Relaxed structures: Ba2CaRuO6

In Ba2CaRuO6, a fraction x of the Ba atoms was replaced by Sr. Every composition used one cell of 10 atoms with 2 of these sites, and the atoms and the lattice relaxed.

Ba2CaRuO6 (Fm-3m), spin-polarized, not the ground state, relaxed in PBEsol (our DFT code):
{"group": "Fm-3m", "cell": {"a": 8.281}, "sites": [["Ba", "8c", 0.25, 0.25, 0.25], ["Ca", "4a", 0, 0, 0], ["O", "24e", 0, 0, 0.2698], ["Ru", "4b", 0, 0, 0.5]]}

Ba2CaRuO6 (Fm-3m), spin-polarized, not the ground state, relaxed in WC (Quantum ESPRESSO):
{"group": "Fm-3m", "cell": {"a": 8.304}, "sites": [["Ba", "8c", 0.25, 0.25, 0.25], ["Ca", "4a", 0, 0, 0], ["O", "24e", 0, 0, 0.2697], ["Ru", "4b", 0, 0, 0.5]]}

Ba2CaRuO6 (Fm-3m), spin-polarized, not the ground state, relaxed in r2SCAN+D3(BJ) (our DFT code):
{"group": "Fm-3m", "cell": {"a": 8.315}, "sites": [["Ba", "8c", 0.25, 0.25, 0.25], ["Ca", "4a", 0, 0, 0], ["O", "24e", 0, 0, 0.2703], ["Ru", "4b", 0, 0, 0.5]]}

Ba2CaRuO6 (Fm-3m), spin-polarized, not the ground state, relaxed in OFR2 (VASP):
{"group": "Fm-3m", "cell": {"a": 8.3}, "sites": [["Ba", "8c", 0.25, 0.25, 0.25], ["Ca", "4a", 0, 0, 0], ["O", "24e", 0, 0, 0.2696], ["Ru", "4b", 0, 0, 0.5]]}

Ba2CaRuO6 (Fm-3m), spin-polarized, not the ground state, relaxed in HSE06 (our DFT code):
{"group": "Fm-3m", "cell": {"a": 8.323}, "sites": [["Ba", "8c", 0.25, 0.25, 0.25], ["Ca", "4a", 0, 0, 0], ["O", "24e", 0, 0, 0.2719], ["Ru", "4b", 0, 0, 0.5]]}

Ba2CaRuO6 (Fm-3m), spin-polarized, not the ground state, relaxed in HSEsol (our DFT code):
{"group": "Fm-3m", "cell": {"a": 8.24}, "sites": [["Ba", "8c", 0.25, 0.25, 0.25], ["Ca", "4a", 0, 0, 0], ["O", "24e", 0, 0, 0.2713], ["Ru", "4b", 0, 0, 0.5]]}

Ba2CaRuO6 (Fm-3m), spin-polarized, not the ground state, relaxed in LDA (SIESTA) (doubtful):
{"group": "Fm-3m", "cell": {"a": 8.205}, "sites": [["Ba", "8c", 0.25, 0.25, 0.25], ["Ca", "4a", 0, 0, 0], ["O", "24e", 0, 0, 0.2688], ["Ru", "4b", 0, 0, 0.5]]}

BaSrCaRuO6 (F-43m), spin-polarized, not the ground state, unstable to distortion according to a learned potential, relaxed in PBEsol (our DFT code):
{"group": "F-43m", "cell": {"a": 8.218}, "sites": [["Ba", "4c", 0.25, 0.25, 0.25], ["Ca", "4a", 0, 0, 0], ["O", "24f", 0, 0, 0.2689], ["Ru", "4b", 0, 0, 0.5], ["Sr", "4d", 0.25, 0.25, 0.75]]}

BaSrCaRuO6 (F-43m), spin-polarized, not the ground state, unstable to distortion according to a learned potential, relaxed in WC (Quantum ESPRESSO):
{"group": "F-43m", "cell": {"a": 8.237}, "sites": [["Ba", "4c", 0.25, 0.25, 0.25], ["Ca", "4a", 0, 0, 0], ["O", "24f", 0, 0, 0.2688], ["Ru", "4b", 0, 0, 0.5], ["Sr", "4d", 0.25, 0.25, 0.75]]}

BaSrCaRuO6 (F-43m), spin-polarized, not the ground state, unstable to distortion according to a learned potential, relaxed in r2SCAN+D3(BJ) (our DFT code):
{"group": "F-43m", "cell": {"a": 8.244}, "sites": [["Ba", "4c", 0.25, 0.25, 0.25], ["Ca", "4a", 0, 0, 0], ["O", "24f", 0, 0, 0.2693], ["Ru", "4b", 0, 0, 0.5], ["Sr", "4d", 0.25, 0.25, 0.75]]}

BaSrCaRuO6 (F-43m), spin-polarized, not the ground state, unstable to distortion according to a learned potential, relaxed in OFR2 (VASP):
{"group": "F-43m", "cell": {"a": 8.24}, "sites": [["Ba", "4c", 0.25, 0.25, 0.25], ["Ca", "4a", 0, 0, 0], ["O", "24f", 0, 0, 0.2688], ["Ru", "4b", 0, 0, 0.5], ["Sr", "4d", 0.25, 0.25, 0.75]]}

BaSrCaRuO6 (F-43m), spin-polarized, not the ground state, unstable to distortion according to a learned potential, relaxed in HSE06 (our DFT code):
{"group": "F-43m", "cell": {"a": 8.253}, "sites": [["Ba", "4c", 0.25, 0.25, 0.25], ["Ca", "4a", 0, 0, 0], ["O", "24f", 0, 0, 0.2709], ["Ru", "4b", 0, 0, 0.5], ["Sr", "4d", 0.25, 0.25, 0.75]]}

BaSrCaRuO6 (F-43m), spin-polarized, not the ground state, unstable to distortion according to a learned potential, relaxed in HSEsol (our DFT code):
{"group": "F-43m", "cell": {"a": 8.174}, "sites": [["Ba", "4c", 0.25, 0.25, 0.25], ["Ca", "4a", 0, 0, 0], ["O", "24f", 0, 0, 0.2703], ["Ru", "4b", 0, 0, 0.5], ["Sr", "4d", 0.25, 0.25, 0.75]]}

Sr2CaRuO6 (Fm-3m), spin-polarized, not the ground state, unstable to distortion according to a learned potential, relaxed in PBEsol (our DFT code):
{"group": "Fm-3m", "cell": {"a": 8.152}, "sites": [["Ca", "4a", 0, 0, 0], ["O", "24e", 0, 0, 0.268], ["Ru", "4b", 0, 0, 0.5], ["Sr", "8c", 0.25, 0.25, 0.25]]}

Sr2CaRuO6 (Fm-3m), spin-polarized, not the ground state, unstable to distortion according to a learned potential, relaxed in WC (Quantum ESPRESSO):
{"group": "Fm-3m", "cell": {"a": 8.165}, "sites": [["Ca", "4a", 0, 0, 0], ["O", "24e", 0, 0, 0.2678], ["Ru", "4b", 0, 0, 0.5], ["Sr", "8c", 0.25, 0.25, 0.25]]}

Sr2CaRuO6 (Fm-3m), spin-polarized, not the ground state, unstable to distortion according to a learned potential, relaxed in r2SCAN+D3(BJ) (our DFT code):
{"group": "Fm-3m", "cell": {"a": 8.168}, "sites": [["Ca", "4a", 0, 0, 0], ["O", "24e", 0, 0, 0.2683], ["Ru", "4b", 0, 0, 0.5], ["Sr", "8c", 0.25, 0.25, 0.25]]}

Sr2CaRuO6 (Fm-3m), spin-polarized, not the ground state, unstable to distortion according to a learned potential, relaxed in OFR2 (VASP):
{"group": "Fm-3m", "cell": {"a": 8.176}, "sites": [["Ca", "4a", 0, 0, 0], ["O", "24e", 0, 0, 0.2679], ["Ru", "4b", 0, 0, 0.5], ["Sr", "8c", 0.25, 0.25, 0.25]]}

Sr2CaRuO6 (Fm-3m), spin-polarized, not the ground state, unstable to distortion according to a learned potential, relaxed in HSE06 (our DFT code):
{"group": "Fm-3m", "cell": {"a": 8.18}, "sites": [["Ca", "4a", 0, 0, 0], ["O", "24e", 0, 0, 0.2698], ["Ru", "4b", 0, 0, 0.5], ["Sr", "8c", 0.25, 0.25, 0.25]]}

Sr2CaRuO6 (Fm-3m), spin-polarized, not the ground state, unstable to distortion according to a learned potential, relaxed in HSEsol (our DFT code):
{"group": "Fm-3m", "cell": {"a": 8.103}, "sites": [["Ca", "4a", 0, 0, 0], ["O", "24e", 0, 0, 0.2693], ["Ru", "4b", 0, 0, 0.5], ["Sr", "8c", 0.25, 0.25, 0.25]]}

Sr2CaRuO6 (Fm-3m), spin-polarized, not the ground state, unstable to distortion according to a learned potential, relaxed in LDA (SIESTA) (doubtful):
{"group": "Fm-3m", "cell": {"a": 8.067}, "sites": [["Ca", "4a", 0, 0, 0], ["O", "24e", 0, 0, 0.2669], ["Ru", "4b", 0, 0, 0.5], ["Sr", "8c", 0.25, 0.25, 0.25]]}
